Relaxed structures: V

One point defect at a time was put into pure V: V vacancy; V interstitial. The perfect cell has 32 atoms. Its lattice was held, and the atoms relaxed.

A neutral V vacancy in V (Im-3m), 32-atom cell, relaxed in r2SCAN (VASP):
{"group": "Fm-3m", "cell": {"a": 11.939}, "sites": [["V", "4b", 0, 0, 0.5], ["V", "8c", 0.25, 0.25, 0.25], ["V", "24d", 0, 0.25, 0.25], ["V", "24e", 0, 0, 0.2597], ["V", "32f", 0.1166, 0.1166, 0.1166], ["V", "32f", 0.1281, 0.1281, 0.3719]]}

A neutral V vacancy in V (Im-3m), 32-atom cell, relaxed in PBEsol (GPAW):
{"group": "Fm-3m", "cell": {"a": 11.864}, "sites": [["V", "4b", 0, 0, 0.5], ["V", "8c", 0.25, 0.25, 0.25], ["V", "24d", 0, 0.25, 0.25], ["V", "24e", 0, 0, 0.2585], ["V", "32f", 0.1176, 0.1176, 0.1176], ["V", "32f", 0.128, 0.128, 0.372]]}

A neutral V interstitial in V (Im-3m), 32-atom cell, relaxed in r2SCAN (VASP):
{"group": "I-42m", "cell": {"a": 8.442, "c": 11.939}, "sites": [["V", "2b", 0, 0, 0.5], ["V", "8i", 0.118, 0.118, 0.063], ["V", "8i", 0.1206, 0.1206, 0.3156], ["V", "8i", 0.1278, 0.1278, 0.8168], ["V", "8i", 0.1634, 0.1634, 0.5848], ["V", "16j", 0.1105, 0.3689, 0.1937], ["V", "16j", 0.123, 0.3744, 0.4395]]}

A neutral V interstitial in V (Im-3m), 32-atom cell, relaxed in PBEsol (GPAW):
{"group": "I-42m", "cell": {"a": 8.389, "c": 11.864}, "sites": [["V", "2b", 0, 0, 0.5], ["V", "8i", 0.1182, 0.1182, 0.0629], ["V", "8i", 0.1205, 0.1205, 0.3154], ["V", "8i", 0.1276, 0.1276, 0.8164], ["V", "8i", 0.1627, 0.1627, 0.5847], ["V", "16j", 0.1112, 0.3691, 0.1933], ["V", "16j", 0.1233, 0.3748, 0.4393]]}
